Relaxed structures: RbCl

Biaxial strain was applied to RbCl in the (001) plane. Positive strain is tensile. The atoms and the rest of the lattice relaxed, so that the only stress is the imposed one.

RbCl (Fm-3m), -3% biaxial strain in the (001) plane, relaxed in PBEsol (VASP):
{"group": "I4/mmm", "cell": {"a": 4.488, "c": 6.6}, "sites": [["Cl", "2b", 0, 0, 0.5], ["Rb", "2a", 0, 0, 0]]}

RbCl (Fm-3m), -1.5% biaxial strain in the (001) plane, relaxed in PBEsol (VASP):
{"group": "I4/mmm", "cell": {"a": 4.558, "c": 6.571}, "sites": [["Cl", "2b", 0, 0, 0.5], ["Rb", "2a", 0, 0, 0]]}

RbCl (Fm-3m), +1.5% biaxial strain in the (001) plane, relaxed in PBEsol (VASP):
{"group": "I4/mmm", "cell": {"a": 4.697, "c": 6.517}, "sites": [["Cl", "2b", 0, 0, 0.5], ["Rb", "2a", 0, 0, 0]]}

RbCl (Fm-3m), +3% biaxial strain in the (001) plane, relaxed in PBEsol (VASP):
{"group": "I4/mmm", "cell": {"a": 4.766, "c": 6.492}, "sites": [["Cl", "2b", 0, 0, 0.5], ["Rb", "2a", 0, 0, 0]]}

RbCl (Fm-3m), +3% biaxial strain in the (001) plane, other dimensions held, relaxed in PBEsol (VASP):
{"group": "I4/mmm", "cell": {"a": 4.766, "c": 6.544}, "sites": [["Cl", "2b", 0, 0, 0.5], ["Rb", "2a", 0, 0, 0]]}
